Relaxed structures: Sn4Zn2S3Se3

Hydrostatic pressure was applied to Sn4Zn2S3Se3. The atoms and the lattice relaxed at each pressure.

Sn4Zn2S3Se3 (C2/m), at 1.5 GPa, relaxed in r2SCAN (VASP):
{"group": "C2/m", "cell": {"a": 20.681, "b": 3.911, "c": 7.158, "beta": 108.93}, "sites": [["S", "2b", 0, 0.5, 0], ["S", "4i", 0.18, 0.5, 0.8353], ["Se", "2c", 0, 0, 0.5], ["Se", "4i", 0.181, 0, 0.3182], ["Sn", "4i", 0.0873, 0, 0.9222], ["Sn", "4i", 0.0914, 0.5, 0.4169], ["Zn", "4i", 0.2443, 0.5, 0.1947]]}

Sn4Zn2S3Se3 (C2/m), at 1.5 GPa, relaxed in PBEsol (VASP):
{"group": "C2/m", "cell": {"a": 20.616, "b": 3.934, "c": 6.837, "beta": 109.37}, "sites": [["S", "2b", 0, 0.5, 0], ["S", "4i", 0.1805, 0.5, 0.5114], ["Se", "2c", 0, 0, 0.5], ["Se", "4i", 0.1832, 0, 0.0198], ["Sn", "4i", 0.0887, 0, 0.2505], ["Sn", "4i", 0.0913, 0.5, 0.7619], ["Zn", "4i", 0.247, 0, 0.7214]]}

Sn4Zn2S3Se3 (C2/m), at 3 GPa, relaxed in r2SCAN (VASP):
{"group": "C2/m", "cell": {"a": 20.652, "b": 3.929, "c": 6.912, "beta": 109.28}, "sites": [["S", "2b", 0, 0.5, 0], ["S", "4i", 0.1803, 0.5, 0.845], ["Se", "2c", 0, 0, 0.5], ["Se", "4i", 0.1822, 0, 0.34], ["Sn", "4i", 0.0884, 0, 0.9257], ["Sn", "4i", 0.0911, 0.5, 0.4205], ["Zn", "4i", 0.2497, 0, 0.7781]]}

Sn4Zn2S3Se3 (C2/m), at 3 GPa, relaxed in PBEsol (VASP):
{"group": "C2/m", "cell": {"a": 20.522, "b": 3.907, "c": 6.77, "beta": 109.24}, "sites": [["S", "2b", 0, 0.5, 0], ["S", "4i", 0.1804, 0.5, 0.5104], ["Se", "2c", 0, 0, 0.5], ["Se", "4i", 0.1835, 0, 0.0191], ["Sn", "4i", 0.0888, 0, 0.2505], ["Sn", "4i", 0.0914, 0.5, 0.7617], ["Zn", "4i", 0.2465, 0, 0.7221]]}

Sn4Zn2S3Se3 (C2/m), at 4.5 GPa, relaxed in r2SCAN (VASP):
{"group": "C2/m", "cell": {"a": 20.587, "b": 3.919, "c": 6.815, "beta": 109.3}, "sites": [["S", "2b", 0, 0.5, 0], ["S", "4i", 0.1803, 0.5, 0.5111], ["Se", "2c", 0, 0, 0.5], ["Se", "4i", 0.1825, 0, 0.0191], ["Sn", "4i", 0.0885, 0, 0.2508], ["Sn", "4i", 0.0912, 0.5, 0.7611], ["Zn", "4i", 0.2469, 0, 0.7232]]}

Sn4Zn2S3Se3 (C2/m), at 4.5 GPa, relaxed in PBEsol (VASP):
{"group": "C2/m", "cell": {"a": 20.44, "b": 3.879, "c": 6.716, "beta": 109.18}, "sites": [["S", "2b", 0, 0.5, 0], ["S", "4i", 0.1803, 0.5, 0.8504], ["Se", "2c", 0, 0, 0.5], ["Se", "4i", 0.1837, 0, 0.3481], ["Sn", "4i", 0.0889, 0, 0.9272], ["Sn", "4i", 0.0915, 0.5, 0.4213], ["Zn", "4i", 0.2463, 0, 0.7703]]}

Sn4Zn2S3Se3 (C2/m), at 6 GPa, relaxed in r2SCAN (VASP):
{"group": "C2/m", "cell": {"a": 20.489, "b": 3.897, "c": 6.763, "beta": 109.25}, "sites": [["S", "2b", 0, 0.5, 0], ["S", "4i", 0.1801, 0.5, 0.5105], ["Se", "2c", 0, 0, 0.5], ["Se", "4i", 0.1827, 0, 0.0187], ["Sn", "4i", 0.0887, 0, 0.2509], ["Sn", "4i", 0.0912, 0.5, 0.7611], ["Zn", "4i", 0.2468, 0, 0.7237]]}

Sn4Zn2S3Se3 (C2/m), at 6 GPa, relaxed in PBEsol (VASP):
{"group": "C2/m", "cell": {"a": 20.376, "b": 3.852, "c": 6.661, "beta": 109.07}, "sites": [["S", "2b", 0, 0.5, 0], ["S", "4i", 0.1802, 0.5, 0.8506], ["Se", "2c", 0, 0, 0.5], ["Se", "4i", 0.1839, 0, 0.3485], ["Sn", "4i", 0.0889, 0, 0.9273], ["Sn", "4i", 0.0916, 0.5, 0.4214], ["Zn", "4i", 0.2461, 0, 0.7697]]}
